Tetragonal Sc4RuZn from first principles

The starting structure is a calculated one from the Alexandria database (agm005932842).

Method
r2SCAN: meta-GGA DFT (our DFT code), gave the structure
PBEsol: plane-wave DFT (our DFT code), relaxed for itself
SevenNet-0: machine-learned potential, relaxed for itself
r2SCAN+D3(BJ): meta-GGA DFT (our DFT code), relaxed for itself

Computing times, on virtual CPUs of a shared AMD EPYC server
Method | k-points | One run
r2SCAN (our DFT code) | 9×9×3 | 27 s on 1 CPU
r2SCAN (VASP) | 9×9×3 | not given
PBEsol (our DFT code) | 9×9×3 | 14 s on 1 CPU
OFR2 (VASP) | 9×9×3 | not given
r2SCAN+D3(BJ) (our DFT code) | 9×9×3 | 18 s on 1 CPU
HSE06 (VASP) | 5×5×2 | not given
HSE06 (our DFT code) | 5×5×2 | 35 s on 1 CPU
SevenNet-0 | n/a | under 1 s on 1 CPU
One run is the wall time to compute the 6-atom cell from scratch, at fixed geometry with those k-points, plus any analysis of its bands, orbitals and charges, which differs between methods. Semilocal runs correct the energies, forces and stresses of HSE06 (our DFT code) for a coarse k-mesh, and a single run's time leaves them out.

Structure
The crystal is tetragonal (P4/mmm). Its primitive cell in POSCAR format:
Sc4RuZn
1.0
3.2635 0 0
0 3.2635 0
0 0 11.4521
Sc Zn Ru
4 1 1
Direct
0 0 0.3559
0 0 0.6441
0.5 0.5 0.1312
0.5 0.5 0.8688
0.5 0.5 0.5
0 0 0

Properties
Property | Method and value
Formation energy (eV/atom) | r2SCAN gives −0.378, PBEsol gives −0.323, SevenNet-0 gives −0.349, r2SCAN+D3(BJ) gives −0.377
Volume per atom (Å³) | r2SCAN gives 20.33, PBEsol gives 19.63, SevenNet-0 gives 19.85, r2SCAN+D3(BJ) gives 19.89
Bulk modulus (GPa) | PBEsol gives 79
Shear modulus (GPa) | PBEsol gives 45
Debye temperature from elasticity (K) | PBEsol gives 371
Highest TO phonon at Γ (cm⁻¹) | PBEsol gives 288, SevenNet-0 gives 201

It has no band gap in r2SCAN. It has none in HSE06 either.

Stability
At 0 K, PBEsol finds no imaginary vibration at the zone centre, though SevenNet-0 finds it unstable against strain.